Relaxed structures: YVO4

In YVO4, one V atom in 6 was replaced by P, Ca or Lu. All runs used one cell of 36 atoms, in which the atoms and the lattice relaxed.

P substituting for V in YVO4 (I41/amd), 1 in 6, relaxed in r2SCAN (VASP):
{"group": "I-4m2", "cell": {"a": 7.097, "c": 18.757}, "sites": [["O", "8i", 0, 0.1842, 0.9408], ["O", "8i", 0, 0.1848, 0.6082], ["O", "8i", 0, 0.1851, 0.2755], ["O", "8i", 0, 0.3143, 0.1415], ["O", "8i", 0, 0.3153, 0.4749], ["O", "8i", 0, 0.3292, 0.8014], ["P", "2d", 0, 0.5, 0.75], ["V", "2a", 0, 0, 0], ["V", "4e", 0, 0, 0.3337], ["V", "4f", 0, 0.5, 0.0832], ["Y", "2b", 0, 0, 0.5], ["Y", "2c", 0, 0.5, 0.25], ["Y", "4e", 0, 0, 0.1693], ["Y", "4f", 0, 0.5, 0.5856]]}

P substituting for V in YVO4 (I41/amd), 1 in 6, relaxed in PBEsol (VASP):
{"group": "I-4m2", "cell": {"a": 7.076, "c": 18.621}, "sites": [["O", "8i", 0, 0.1845, 0.9404], ["O", "8i", 0, 0.1852, 0.6078], ["O", "8i", 0, 0.1855, 0.2752], ["O", "8i", 0, 0.3139, 0.1419], ["O", "8i", 0, 0.3148, 0.4752], ["O", "8i", 0, 0.3279, 0.8023], ["P", "2d", 0, 0.5, 0.75], ["V", "2a", 0, 0, 0], ["V", "4e", 0, 0, 0.3338], ["V", "4f", 0, 0.5, 0.0832], ["Y", "2b", 0, 0, 0.5], ["Y", "2c", 0, 0.5, 0.25], ["Y", "4e", 0, 0, 0.1693], ["Y", "4f", 0, 0.5, 0.5852]]}

Ca substituting for V in YVO4 (I41/amd), 1 in 6, spin-polarized, relaxed in r2SCAN (VASP):
36
Lattice="-7.1745 -0.0481 0.0832 -0.0482 -7.1652 0.0803 3.5008 3.5002 9.4385" pbc="T T T"
V -3.556 -3.601 0.108
O -4.79 -0.087 0.459
O -2.166 -0.094 0.627
O -2.252 -3.581 1.217
O -4.877 -3.534 1.202
O 0.253 -5.494 1.583
V -3.546 -0.106 1.62
Y 0.026 -3.24 1.667
O 0.002 -1.078 2.071
O -3.484 -5.946 2.809
O -3.628 -1.4 2.752
Ca -0.814 0.709 3.174
Y -3.644 -3.653 3.266
O -1.348 -3.821 3.719
O 1.275 -3.618 3.696
O 0.991 -0.061 4.285
V -0.021 -3.706 4.825
Y -4.015 -0.149 4.777
O -1.765 -0.363 4.875
O -3.722 -5.041 5.312
O -3.766 -2.417 5.327
O 0.022 2.088 5.75
O -0.045 -2.455 5.979
V -3.7 -3.738 6.423
Y -0.08 -0.205 6.38
O 2.173 -0.05 6.778
O -2.314 -0.048 6.995
O -2.329 -3.741 7.459
O 2.189 -3.727 7.479
Y -0.06 -3.733 7.98
V -3.693 -0.109 7.982
O -0.018 1.186 8.408
O -0.052 -1.468 8.504
O -3.757 -1.483 8.97
O -3.701 1.198 9.101
Y -3.542 3.448 9.511

Lu substituting for V in YVO4 (I41/amd), 1 in 6, spin-polarized, relaxed in r2SCAN (VASP):
36
Lattice="-7.1372 -0.0819 -0.1022 -0.0819 -7.1364 -0.1023 3.746 3.7458 9.6833" pbc="T T T"
V -3.648 -3.604 -0.089
O -2.356 -0.035 0.396
O -4.975 0.095 0.497
O -4.947 -3.65 1.018
O -2.336 -3.592 1.023
Y -0.085 -3.76 1.515
V -3.621 0.058 1.533
O -0.154 -1.553 1.624
O 0.014 -5.971 2.015
O -3.576 -5.786 2.558
O -3.844 -1.259 2.637
Y -3.593 -3.539 3.091
Lu 0.645 -0.553 3.191
O -1.345 -3.558 3.621
O 1.264 -3.191 3.647
O -1.069 -0.007 4.27
V -0.052 -3.428 4.747
Y -3.279 0.086 4.763
O 1.647 0.229 4.766
O -3.543 -4.8 5.155
O -3.476 -2.189 5.165
O -0.098 -2.081 5.795
O 0.046 -4.696 5.879
V -3.527 -3.49 6.269
Y 0.119 0.197 6.42
O -2.133 0.044 6.785
O 2.336 0.09 7.062
O -2.23 -3.484 7.399
O 2.258 -3.36 7.427
Y 0.01 -3.397 7.929
V -3.428 0.036 7.932
O 0.087 -1.158 8.467
O 0.053 1.492 8.537
O -3.405 1.406 8.907
O -3.429 -1.259 9.077
Y 3.633 3.709 9.646

Lu substituting for V in YVO4 (I41/amd), 1 in 6, spin-polarized, relaxed in PBEsol (VASP):
36
Lattice="-7.1131 -0.0817 -0.0951 -0.0817 -7.1125 -0.0949 3.7251 3.7246 9.6028" pbc="T T T"
V -3.632 -3.592 -0.08
O -2.346 -0.035 0.388
O -4.962 0.095 0.487
O -4.93 -3.64 1.027
O -2.321 -3.583 1.03
Y -0.081 -3.745 1.515
V -3.609 0.053 1.525
O -0.155 -1.547 1.601
O 0.022 -5.954 1.981
O -3.561 -5.769 2.556
O -3.818 -1.264 2.625
Y -3.582 -3.532 3.073
Lu 0.617 -0.537 3.168
O -1.345 -3.556 3.589
O 1.262 -3.202 3.616
O -1.074 -0.018 4.261
V -0.055 -3.422 4.715
Y -3.282 0.078 4.723
O 1.631 0.222 4.738
O -3.534 -4.794 5.114
O -3.47 -2.185 5.12
O 0.04 -4.688 5.849
O -0.104 -2.075 5.759
V -3.522 -3.484 6.225
Y 0.107 0.19 6.373
O -2.133 0.039 6.729
O 2.312 0.085 7.003
O -2.226 -3.476 7.354
O 2.239 -3.354 7.373
Y 0.003 -3.393 7.873
V -3.425 0.033 7.874
O 0.08 -1.164 8.395
O 0.046 1.484 8.47
O -3.396 1.407 8.844
O -3.426 -1.259 9.019
Y 3.614 3.696 9.565
